Computed properties of MgB2F8 (P-3m1)

The starting structure is that of MgAl2H8 (P-3m1), with H replaced by F and Al replaced by B.

Quantum ESPRESSO relaxed the cell in PBE+D3(BJ), with GBRV 1.5 ultrasoft PBE pseudopotentials, cutoffs of 45 Ry for the orbitals and 360 Ry for the density, and Gaussian smearing of 0.02 eV. That geometry also served for the hybrid HSE06 (VASP). A copy was also relaxed with the machine-learned potential SevenNet-0+D3(BJ).

Computing times, on virtual CPUs of a shared server
Method | k-points | One run
PBE+D3(BJ) (Quantum ESPRESSO) | 6×6×4 | 2.7 min on 1 CPU
r2SCAN+D3(BJ) (GPAW) | 6×6×4 | not given
HSE06 (VASP) | 3×3×3 | not given
SevenNet-0+D3(BJ) | n/a | under 1 s on 1 CPU
One run is the wall time to compute the 11-atom cell from scratch, at fixed geometry with those k-points, plus any analysis of its bands, orbitals and charges, which differs between methods.

Property | PBE+D3(BJ) | HSE06 | SevenNet-0+D3(BJ)
Band gap (eV) | 8.14 | 10.46 | n/a
Formation energy (eV/atom) | −3.041 | n/a | −3.029
Volume per atom (Å³) | 12.18 | n/a | 11.71
Mean static permittivity | 3.6 | n/a | n/a
Bulk modulus (GPa) | 26 | n/a | 27

In PBE+D3(BJ) the gap is indirect; the valence edge is mainly F p.

At 0 K, PBE+D3(BJ) finds no imaginary vibration at the zone centre, though PBE+D3(BJ) in the program VASP finds a vibration that is very soft or unstable.

data_MgB2F8
_symmetry_space_group_name_H-M 'P-3m1'
_symmetry_Int_Tables_number 164
_cell_length_a 5.15
_cell_length_b 5.15
_cell_length_c 5.835
_cell_angle_alpha 90
_cell_angle_beta 90
_cell_angle_gamma 120
loop_
_atom_site_label
_atom_site_fract_x
_atom_site_fract_y
_atom_site_fract_z
B1 0.6667 0.3333 0.2861
F1 0.3677 0.1839 0.1953
F2 0.3333 0.6667 0.4815
Mg1 0 0 0

Mg has 6 F at 2.00 Å; B has 4 F at 1.36 to 1.43 Å.